Relaxed structures: Mg2ScPd

In Mg2ScPd, one Mg atom in 12 was replaced by Ca or Zn. All runs used one cell of 24 atoms, in which the atoms and the lattice relaxed.

Mg2ScPd (Cmcm), relaxed in r2SCAN:
{"group": "Cmcm", "cell": {"a": 3.935, "b": 9.824, "c": 8.339}, "sites": [["Mg", "8f", 0, 0.3552, 0.0548], ["Pd", "4c", 0, 0.2421, 0.75], ["Sc", "4c", 0, 0.0599, 0.25]]}

Mg2ScPd (Cmcm), relaxed in PBEsol:
{"group": "Cmcm", "cell": {"a": 3.919, "b": 9.718, "c": 8.32}, "sites": [["Mg", "8f", 0, 0.3555, 0.0549], ["Pd", "4c", 0, 0.2426, 0.75], ["Sc", "4c", 0, 0.0601, 0.25]]}

Mg2ScPd (Cmcm), relaxed in HSE06:
{"group": "Cmcm", "cell": {"a": 3.923, "b": 9.826, "c": 8.418}, "sites": [["Mg", "8f", 0, 0.3552, 0.0541], ["Pd", "4c", 0, 0.2421, 0.75], ["Sc", "4c", 0, 0.0597, 0.25]]}

Ca substituting for Mg in Mg2ScPd (Cmcm), 1 in 12, relaxed in r2SCAN:
24
Lattice="5.8235 4.9934 -0.0124 -5.8235 4.9934 -0.0124 0 -0.0214 8.5353" pbc="T T T"
Ca -3.882 3.617 0.443
Mg -0.044 3.545 0.467
Mg 3.926 3.545 0.467
Pd 1.941 2.49 2.096
Sc 1.941 5.567 2.123
Pd -1.909 2.542 2.189
Pd -0.032 7.536 2.177
Sc -0.061 0.633 2.278
Sc -1.88 5.626 2.266
Mg -3.882 3.534 3.812
Mg 0.071 3.544 3.795
Mg 3.811 3.544 3.795
Mg -3.882 6.434 4.73
Mg 0.039 6.424 4.723
Mg 3.844 6.424 4.723
Sc -1.901 4.37 6.222
Sc -0.04 9.363 6.209
Pd -0.015 2.425 6.365
Sc 1.941 4.396 6.424
Pd -1.926 7.418 6.353
Pd 1.941 7.383 6.365
Mg -3.882 6.542 8.001
Mg -0.094 6.342 8.051
Mg 3.977 6.342 8.051

Ca substituting for Mg in Mg2ScPd (Cmcm), 1 in 12, relaxed in PBEsol:
24
Lattice="5.8143 4.9298 -0.012 -5.8143 4.9298 -0.012 0 -0.0205 8.4955" pbc="T T T"
Ca -3.876 3.577 0.446
Mg -0.045 3.5 0.464
Mg 3.922 3.5 0.464
Pd 1.938 2.461 2.09
Sc 1.938 5.495 2.116
Pd -1.91 2.507 2.174
Pd -0.029 7.436 2.162
Sc -0.058 0.62 2.265
Sc -1.88 5.549 2.253
Mg -3.876 3.492 3.792
Mg 0.064 3.5 3.779
Mg 3.812 3.5 3.779
Mg -3.876 6.349 4.705
Mg 0.035 6.338 4.701
Mg 3.841 6.338 4.701
Sc -1.902 4.318 6.201
Sc -0.036 9.248 6.189
Pd -0.015 2.393 6.34
Pd -1.923 7.323 6.328
Pd 1.938 7.296 6.335
Sc 1.938 4.336 6.384
Mg -0.074 6.268 8.013
Mg 3.95 6.268 8.013
Mg -3.876 6.456 7.966

Ca substituting for Mg in Mg2ScPd (Cmcm), 1 in 12, relaxed in HSE06:
24
Lattice="5.7804 5.007 -0.0062 -5.7804 5.007 -0.0062 0 -0.0107 8.6455" pbc="T T T"
Ca -3.854 3.613 0.436
Mg -0.053 3.556 0.472
Mg 3.906 3.556 0.472
Pd 1.927 2.533 2.126
Pd -1.89 2.545 2.223
Sc 1.927 5.584 2.168
Pd -0.037 7.552 2.216
Sc -0.043 0.644 2.31
Sc -1.884 5.651 2.304
Mg -3.854 3.552 3.865
Mg 0.064 3.566 3.858
Mg 3.79 3.566 3.858
Mg 0.032 6.447 4.783
Mg 3.822 6.447 4.783
Mg -3.854 6.466 4.794
Sc -1.895 4.39 6.298
Sc -0.031 9.397 6.292
Pd 1.927 7.39 6.449
Pd -0.018 2.444 6.459
Sc 1.927 4.414 6.509
Pd -1.909 7.451 6.453
Mg -3.854 6.564 8.129
Mg -0.101 6.356 8.17
Mg 3.955 6.356 8.17

Zn substituting for Mg in Mg2ScPd (Cmcm), 1 in 12, relaxed in r2SCAN:
24
Lattice="5.873 4.888 0.0051 -5.873 4.888 0.0051 0 0.009 8.2791" pbc="T T T"
Zn -3.915 3.541 0.398
Mg 0.056 3.476 0.464
Mg 3.86 3.476 0.464
Sc 0.04 0.554 1.963
Pd -1.992 2.565 2.027
Sc -1.997 5.442 1.968
Pd 0.035 7.453 2.033
Pd 1.958 2.531 2.116
Sc 1.958 5.511 2.103
Mg -3.915 3.482 3.694
Mg -0.044 3.466 3.689
Mg 3.959 3.466 3.689
Mg -3.915 6.289 4.607
Mg -0.029 6.297 4.583
Mg 3.944 6.297 4.583
Pd -0.008 2.348 6.243
Sc 1.958 4.281 6.161
Pd -1.949 7.236 6.248
Pd 1.958 7.251 6.188
Sc -1.979 4.302 6.345
Sc 0.021 9.19 6.35
Mg -3.915 6.268 7.852
Mg 0.078 6.349 7.852
Mg 3.837 6.349 7.852

Zn substituting for Mg in Mg2ScPd (Cmcm), 1 in 12, relaxed in PBEsol:
24
Lattice="5.8509 4.8352 0.0075 -5.8509 4.8352 0.0075 0 0.013 8.2579" pbc="T T T"
Zn -3.901 3.497 0.401
Mg 0.05 3.441 0.464
Mg 3.85 3.441 0.464
Sc 0.039 0.552 1.952
Pd -1.987 2.535 2.022
Sc -1.99 5.387 1.959
Pd 0.037 7.37 2.03
Pd 1.95 2.505 2.11
Sc 1.95 5.45 2.095
Mg -0.045 3.433 3.681
Mg 3.946 3.433 3.681
Mg -3.901 3.455 3.683
Mg -3.901 6.222 4.602
Mg -0.023 6.228 4.573
Mg 3.923 6.228 4.573
Pd -0.012 2.328 6.228
Sc 1.95 4.235 6.15
Pd -1.938 7.163 6.235
Pd 1.95 7.184 6.178
Sc -1.97 4.26 6.339
Sc 0.02 9.095 6.346
Mg -3.901 6.2 7.837
Mg 0.08 6.279 7.836
Mg 3.821 6.279 7.836

Zn substituting for Mg in Mg2ScPd (Cmcm), 1 in 12, relaxed in HSE06:
24
Lattice="5.8462 4.9033 0.0024 -5.8462 4.9033 0.0024 0 0.0044 8.3589" pbc="T T T"
Zn -3.897 3.554 0.394
Mg 0.051 3.49 0.46
Mg 3.846 3.49 0.46
Sc 0.042 0.556 1.983
Sc -1.99 5.46 1.985
Pd 1.949 2.546 2.137
Pd -1.976 2.566 2.053
Sc 1.949 5.524 2.121
Pd 0.028 7.469 2.055
Mg -3.897 3.489 3.734
Mg -0.043 3.477 3.732
Mg 3.941 3.477 3.732
Mg -3.897 6.303 4.638
Mg -0.033 6.311 4.617
Mg 3.931 6.311 4.617
Sc 1.949 4.292 6.218
Pd 1.949 7.261 6.233
Pd -0.007 2.352 6.3
Pd -1.942 7.255 6.302
Sc -1.97 4.311 6.402
Sc 0.022 9.214 6.405
Mg -3.897 6.296 7.929
Mg 0.078 6.366 7.931
Mg 3.82 6.366 7.931
